Relaxed structures: NaTl2BiI6

The amount of Pb in NaTl2BiI6 was varied, by putting it in place of one Tl atom (site 1 of 2) in cells of 40 and 20 atoms. In each cell the atoms and the lattice relaxed.

NaTl2BiI6 (R3), relaxed in PBEsol:
{"group": "R3", "cell": {"a": 8.387, "c": 20.857}, "sites": [["Bi", "3a", 0, 0, 0.4928], ["I", "9b", 0.0013, 0.3977, 0.2407], ["I", "9b", 0.0624, 0.7017, 0.0693], ["Na", "3a", 0, 0, 0.0017], ["Tl", "3a", 0, 0, 0.2857], ["Tl", "3a", 0, 0, 0.7968]]}

Pb substituting for Tl (site 1 of 2) in NaTl2BiI6 (R3), 12.5% Pb, relaxed in r2SCAN:
{"group": "R3", "cell": {"a": 16.885, "c": 21.615}, "sites": [["Bi", "3a", 0, 0, 0.4904], ["Bi", "9b", 0.0004, 0.5031, 0.4923], ["I", "9b", 0.0079, 0.1819, 0.7413], ["I", "9b", 0.0092, 0.6995, 0.7372], ["I", "9b", 0.024, 0.8659, 0.9045], ["I", "9b", 0.0273, 0.159, 0.4035], ["I", "9b", 0.0344, 0.3644, 0.906], ["I", "9b", 0.1328, 0.6669, 0.9056], ["I", "9b", 0.1664, 0.1298, 0.5721], ["I", "9b", 0.1824, 0.0346, 0.0693], ["Na", "3a", 0, 0, 0.006], ["Na", "9b", 0.1665, 0.3377, 0.3316], ["Pb", "3a", 0, 0, 0.8089], ["Tl", "3a", 0, 0, 0.2872], ["Tl", "9b", 0.0088, 0.5036, 0.2876], ["Tl", "9b", 0.1667, 0.3361, 0.1275]]}

Pb substituting for Tl (site 1 of 2) in NaTl2BiI6 (R3), 12.5% Pb, relaxed in PBEsol:
{"group": "R3", "cell": {"a": 16.622, "c": 21.326}, "sites": [["Bi", "3a", 0, 0, 0.4897], ["Bi", "9b", 0.0009, 0.5036, 0.4922], ["I", "9b", 0.0001, 0.8007, 0.2401], ["I", "9b", 0.0105, 0.6964, 0.7355], ["I", "9b", 0.0107, 0.1806, 0.7392], ["I", "9b", 0.02, 0.1559, 0.4009], ["I", "9b", 0.0222, 0.864, 0.9048], ["I", "9b", 0.032, 0.3622, 0.9059], ["I", "9b", 0.1665, 0.131, 0.5727], ["I", "9b", 0.1804, 0.4812, 0.7342], ["Na", "3a", 0, 0, 0.0078], ["Na", "9b", 0.1654, 0.3369, 0.3329], ["Pb", "3a", 0, 0, 0.8086], ["Tl", "3a", 0, 0, 0.2876], ["Tl", "9b", 0.0091, 0.5045, 0.2886], ["Tl", "9b", 0.1665, 0.335, 0.1312]]}

Pb substituting for Tl (site 1 of 2) in NaTl2BiI6 (R3), 25% Pb, spin-polarized, relaxed in r2SCAN:
20
Lattice="-8.51 0 0 4.255 -7.3698 0 0 4.9132 14.1244" pbc="T T T"
I -3.063 -5.111 1.721
I 1.36 -2.162 1.721
I -2.552 -0.097 1.721
Bi -4.255 -2.457 2.72
Pb 0 -4.913 3.259
I 2.478 -4.418 5.08
I -1.668 -3.015 5.08
I -5.065 0.063 5.08
Tl 0 0 5.816
Na -4.255 2.457 7.157
I 1.005 -2.217 8.516
I -2.422 0.238 8.516
I -7.093 1.979 8.516
Tl -4.255 -2.457 9.761
Bi 0 0 10.384
I -1.596 -2.088 12.107
I 2.606 -0.338 12.107
I -1.01 2.426 12.107
Tl -4.255 2.457 13.334
Na -4.255 -2.457 13.9

Pb substituting for Tl (site 1 of 2) in NaTl2BiI6 (R3), 25% Pb, spin-polarized, relaxed in PBEsol:
20
Lattice="-8.4416 0 0 4.2208 -7.3106 0 0 4.8738 13.2886" pbc="T T T"
I -3.126 -5.133 1.764
I 1.339 -2.037 1.764
I -2.433 -0.141 1.764
Pb 0 -4.874 2.877
Bi -4.221 -2.437 2.994
I 2.41 -4.409 4.821
I -1.608 -3.019 4.821
I -5.023 0.117 4.821
Tl 0 0 4.919
Na -4.221 2.437 7.104
I 1.169 -2.046 7.758
I -2.357 0.011 7.758
I -7.254 2.036 7.758
Tl -4.221 -2.437 9.223
Bi 0 0 9.686
I -1.475 -2.179 11.372
I -5.817 -0.188 11.372
I -1.15 2.367 11.372
Tl -4.221 2.437 12.843
Na -4.221 -2.437 13.017

Pb substituting for Tl (site 1 of 2) in NaTl2BiI6 (R3), 25% Pb, spin-polarized, relaxed in HSE06:
20
Lattice="-8.533 0 0 4.2665 -7.3898 0 0 4.9265 14.361" pbc="T T T"
I -3.07 -5.09 1.739
I 1.394 -2.186 1.739
I -2.59 -0.114 1.739
Bi -4.267 -2.463 2.724
Pb 0 -4.927 3.323
I 2.469 -4.452 5.124
I -1.645 -3.026 5.124
I -5.09 0.088 5.124
Tl 0 0 6.027
Na -4.267 2.463 7.223
I 0.978 -2.223 8.715
I -2.415 0.264 8.715
I -7.097 1.959 8.715
Tl -4.267 -2.463 9.951
Bi 0 0 10.567
I -1.606 -2.068 12.293
I 2.594 -0.357 12.293
I -0.988 2.425 12.293
Tl -4.267 2.463 13.518
Na -4.267 -2.463 14.148
